Relaxed structures: Mg2AuAg

In Mg2AuAg, one Mg atom in 16 was replaced by Ca, Cu or Cd. All runs used one cell of 32 atoms, in which the atoms and the lattice relaxed.

Mg2AuAg (P4/mmm), relaxed in r2SCAN:
{"group": "P4/mmm", "cell": {"a": 4.564, "c": 3.399}, "sites": [["Ag", "1a", 0, 0, 0], ["Au", "1c", 0.5, 0.5, 0], ["Mg", "2e", 0, 0.5, 0.5]]}

Mg2AuAg (P4/mmm), relaxed in PBEsol:
{"group": "P4/mmm", "cell": {"a": 4.544, "c": 3.379}, "sites": [["Ag", "1a", 0, 0, 0], ["Au", "1c", 0.5, 0.5, 0], ["Mg", "2e", 0, 0.5, 0.5]]}

Mg2AuAg (P4/mmm), relaxed in r2SCAN+SOC:
{"group": "P4/mmm", "cell": {"a": 4.576, "c": 3.363}, "sites": [["Ag", "1a", 0, 0, 0], ["Au", "1c", 0.5, 0.5, 0], ["Mg", "2e", 0, 0.5, 0.5]]}

Mg2AuAg (P4/mmm), relaxed in HSE06:
{"group": "P4/mmm", "cell": {"a": 4.591, "c": 3.417}, "sites": [["Ag", "1a", 0, 0, 0], ["Au", "1c", 0.5, 0.5, 0], ["Mg", "2e", 0, 0.5, 0.5]]}

Mg2AuAg (P4/mmm), relaxed in HSE12s:
{"group": "P4/mmm", "cell": {"a": 4.599, "c": 3.419}, "sites": [["Ag", "1a", 0, 0, 0], ["Au", "1c", 0.5, 0.5, 0], ["Mg", "2e", 0, 0.5, 0.5]]}

Ca substituting for Mg in Mg2AuAg (P4/mmm), 1 in 16, relaxed in r2SCAN:
{"group": "Immm", "cell": {"a": 9.273, "b": 9.274, "c": 13.475}, "sites": [["Ag", "8l", 0, 0.2396, 0.13], ["Ag", "8l", 0, 0.2496, 0.3746], ["Au", "8m", 0.2413, 0, 0.3707], ["Au", "8m", 0.25, 0.5, 0.3745], ["Ca", "2d", 0, 0.5, 0], ["Mg", "2a", 0, 0, 0], ["Mg", "2b", 0, 0.5, 0.5], ["Mg", "2c", 0, 0, 0.5], ["Mg", "4i", 0, 0, 0.2506], ["Mg", "4j", 0, 0.5, 0.2516], ["Mg", "8k", 0.25, 0.25, 0.25], ["Mg", "8n", 0.2474, 0.2532, 0.5]]}

Ca substituting for Mg in Mg2AuAg (P4/mmm), 1 in 16, relaxed in PBEsol:
{"group": "Immm", "cell": {"a": 9.232, "b": 9.235, "c": 13.375}, "sites": [["Ag", "8l", 0, 0.2398, 0.1299], ["Ag", "8l", 0, 0.2498, 0.3746], ["Au", "8m", 0.2417, 0, 0.371], ["Au", "8m", 0.25, 0.5, 0.3745], ["Ca", "2d", 0, 0.5, 0], ["Mg", "2a", 0, 0, 0], ["Mg", "2b", 0, 0.5, 0.5], ["Mg", "2c", 0, 0, 0.5], ["Mg", "4i", 0, 0, 0.2506], ["Mg", "4j", 0, 0.5, 0.2509], ["Mg", "8k", 0.25, 0.25, 0.25], ["Mg", "8n", 0.2481, 0.2523, 0.5]]}

Ca substituting for Mg in Mg2AuAg (P4/mmm), 1 in 16, relaxed in r2SCAN+SOC:
{"group": "Immm", "cell": {"a": 9.255, "b": 9.26, "c": 13.45}, "sites": [["Ag", "8m", 0.2395, 0.5, 0.3701], ["Ag", "8m", 0.2496, 0.5, 0.1254], ["Au", "8l", 0, 0.25, 0.3744], ["Au", "8l", 0, 0.2587, 0.1294], ["Ca", "2a", 0, 0, 0], ["Mg", "2b", 0, 0.5, 0.5], ["Mg", "2c", 0, 0, 0.5], ["Mg", "2d", 0, 0.5, 0], ["Mg", "4i", 0, 0, 0.2515], ["Mg", "4j", 0, 0.5, 0.2494], ["Mg", "8k", 0.25, 0.25, 0.25], ["Mg", "8n", 0.247, 0.2474, 0.5]]}

Ca substituting for Mg in Mg2AuAg (P4/mmm), 1 in 16, relaxed in HSE06:
{"group": "Immm", "cell": {"a": 9.32, "b": 9.328, "c": 13.574}, "sites": [["Ag", "8l", 0, 0.239, 0.1301], ["Ag", "8l", 0, 0.2497, 0.3746], ["Au", "8m", 0.2409, 0, 0.3702], ["Au", "8m", 0.25, 0.5, 0.3745], ["Ca", "2d", 0, 0.5, 0], ["Mg", "2a", 0, 0, 0], ["Mg", "2b", 0, 0.5, 0.5], ["Mg", "2c", 0, 0, 0.5], ["Mg", "4i", 0, 0, 0.2506], ["Mg", "4j", 0, 0.5, 0.2515], ["Mg", "8k", 0.25, 0.25, 0.25], ["Mg", "8n", 0.2474, 0.2531, 0.5]]}

Cu substituting for Mg in Mg2AuAg (P4/mmm), 1 in 16, relaxed in r2SCAN:
{"group": "Immm", "cell": {"a": 9.143, "b": 9.155, "c": 13.345}, "sites": [["Ag", "8m", 0.2416, 0, 0.1215], ["Ag", "8m", 0.2498, 0.5, 0.1244], ["Au", "8l", 0, 0.2458, 0.1231], ["Au", "8l", 0, 0.2499, 0.3757], ["Cu", "2a", 0, 0, 0], ["Mg", "2b", 0, 0.5, 0.5], ["Mg", "2c", 0, 0, 0.5], ["Mg", "2d", 0, 0.5, 0], ["Mg", "4i", 0, 0, 0.2501], ["Mg", "4j", 0, 0.5, 0.2509], ["Mg", "8k", 0.25, 0.25, 0.25], ["Mg", "8n", 0.2479, 0.2484, 0]]}

Cu substituting for Mg in Mg2AuAg (P4/mmm), 1 in 16, relaxed in PBEsol:
{"group": "Immm", "cell": {"a": 9.105, "b": 9.112, "c": 13.256}, "sites": [["Ag", "8m", 0.2417, 0, 0.1215], ["Ag", "8m", 0.2499, 0.5, 0.1243], ["Au", "8l", 0, 0.2448, 0.1226], ["Au", "8l", 0, 0.2499, 0.3756], ["Cu", "2a", 0, 0, 0], ["Mg", "2b", 0, 0.5, 0.5], ["Mg", "2c", 0, 0, 0.5], ["Mg", "2d", 0, 0.5, 0], ["Mg", "4i", 0, 0, 0.25], ["Mg", "4j", 0, 0.5, 0.2506], ["Mg", "8k", 0.25, 0.25, 0.25], ["Mg", "8n", 0.2481, 0.2483, 0]]}

Cu substituting for Mg in Mg2AuAg (P4/mmm), 1 in 16, relaxed in r2SCAN+SOC:
{"group": "Immm", "cell": {"a": 9.134, "b": 9.144, "c": 13.308}, "sites": [["Ag", "8m", 0.2416, 0, 0.1216], ["Ag", "8m", 0.2498, 0.5, 0.1245], ["Au", "8l", 0, 0.2455, 0.1229], ["Au", "8l", 0, 0.2499, 0.3756], ["Cu", "2a", 0, 0, 0], ["Mg", "2b", 0, 0.5, 0.5], ["Mg", "2c", 0, 0, 0.5], ["Mg", "2d", 0, 0.5, 0], ["Mg", "4i", 0, 0, 0.2502], ["Mg", "4j", 0, 0.5, 0.2509], ["Mg", "8k", 0.25, 0.25, 0.25], ["Mg", "8n", 0.2481, 0.2484, 0]]}

Cu substituting for Mg in Mg2AuAg (P4/mmm), 1 in 16, relaxed in HSE06:
{"group": "Immm", "cell": {"a": 9.205, "b": 9.219, "c": 13.394}, "sites": [["Ag", "8m", 0.2431, 0, 0.1222], ["Ag", "8m", 0.25, 0, 0.3755], ["Au", "8l", 0, 0.247, 0.1236], ["Au", "8l", 0, 0.2497, 0.3757], ["Cu", "2a", 0, 0, 0], ["Mg", "2b", 0, 0.5, 0.5], ["Mg", "2c", 0, 0, 0.5], ["Mg", "2d", 0, 0.5, 0], ["Mg", "4i", 0, 0, 0.2493], ["Mg", "4j", 0, 0.5, 0.2508], ["Mg", "8k", 0.25, 0.25, 0.25], ["Mg", "8n", 0.2473, 0.2479, 0]]}

Cd substituting for Mg in Mg2AuAg (P4/mmm), 1 in 16, relaxed in r2SCAN:
{"group": "Immm", "cell": {"a": 9.123, "b": 9.143, "c": 13.632}, "sites": [["Ag", "8m", 0.2486, 0.5, 0.374], ["Ag", "8m", 0.2498, 0, 0.375], ["Au", "8l", 0, 0.2494, 0.3759], ["Au", "8l", 0, 0.2559, 0.128], ["Cd", "2a", 0, 0, 0], ["Mg", "2b", 0, 0.5, 0.5], ["Mg", "2c", 0, 0, 0.5], ["Mg", "2d", 0, 0.5, 0], ["Mg", "4i", 0, 0, 0.2501], ["Mg", "4j", 0, 0.5, 0.2513], ["Mg", "8k", 0.25, 0.25, 0.25], ["Mg", "8n", 0.2484, 0.2496, 0]]}

Cd substituting for Mg in Mg2AuAg (P4/mmm), 1 in 16, relaxed in PBEsol:
{"group": "Immm", "cell": {"a": 9.078, "b": 9.095, "c": 13.558}, "sites": [["Ag", "8m", 0.2486, 0.5, 0.3741], ["Ag", "8m", 0.2498, 0, 0.3749], ["Au", "8l", 0, 0.2494, 0.3758], ["Au", "8l", 0, 0.2552, 0.1277], ["Cd", "2a", 0, 0, 0], ["Mg", "2b", 0, 0.5, 0.5], ["Mg", "2c", 0, 0, 0.5], ["Mg", "2d", 0, 0.5, 0], ["Mg", "4i", 0, 0, 0.2498], ["Mg", "4j", 0, 0.5, 0.2511], ["Mg", "8k", 0.25, 0.25, 0.25], ["Mg", "8n", 0.2481, 0.2493, 0]]}

Cd substituting for Mg in Mg2AuAg (P4/mmm), 1 in 16, relaxed in r2SCAN+SOC:
{"group": "Immm", "cell": {"a": 9.126, "b": 9.147, "c": 13.551}, "sites": [["Ag", "8m", 0.2485, 0.5, 0.374], ["Ag", "8m", 0.2499, 0, 0.3748], ["Au", "8l", 0, 0.2494, 0.3759], ["Au", "8l", 0, 0.2559, 0.1281], ["Cd", "2a", 0, 0, 0], ["Mg", "2b", 0, 0.5, 0.5], ["Mg", "2c", 0, 0, 0.5], ["Mg", "2d", 0, 0.5, 0], ["Mg", "4i", 0, 0, 0.2501], ["Mg", "4j", 0, 0.5, 0.2513], ["Mg", "8k", 0.25, 0.25, 0.25], ["Mg", "8n", 0.2484, 0.2497, 0]]}

Cd substituting for Mg in Mg2AuAg (P4/mmm), 1 in 16, relaxed in HSE06:
{"group": "Immm", "cell": {"a": 9.181, "b": 9.2, "c": 13.692}, "sites": [["Ag", "8m", 0.248, 0.5, 0.3739], ["Ag", "8m", 0.2497, 0, 0.3749], ["Au", "8l", 0, 0.2495, 0.3757], ["Au", "8l", 0, 0.2557, 0.1279], ["Cd", "2a", 0, 0, 0], ["Mg", "2b", 0, 0.5, 0.5], ["Mg", "2c", 0, 0, 0.5], ["Mg", "2d", 0, 0.5, 0], ["Mg", "4i", 0, 0, 0.2498], ["Mg", "4j", 0, 0.5, 0.251], ["Mg", "8k", 0.25, 0.25, 0.25], ["Mg", "8n", 0.2483, 0.2494, 0]]}

Cd substituting for Mg in Mg2AuAg (P4/mmm), 1 in 16, relaxed in HSE12s:
{"group": "Immm", "cell": {"a": 9.198, "b": 9.217, "c": 13.699}, "sites": [["Ag", "8m", 0.2481, 0, 0.1261], ["Ag", "8m", 0.2497, 0.5, 0.1251], ["Au", "8l", 0, 0.2444, 0.3721], ["Au", "8l", 0, 0.2504, 0.1243], ["Cd", "2b", 0, 0.5, 0.5], ["Mg", "2a", 0, 0, 0], ["Mg", "2c", 0, 0, 0.5], ["Mg", "2d", 0, 0.5, 0], ["Mg", "4i", 0, 0, 0.2491], ["Mg", "4j", 0, 0.5, 0.2502], ["Mg", "8k", 0.25, 0.25, 0.25], ["Mg", "8n", 0.2483, 0.2506, 0.5]]}
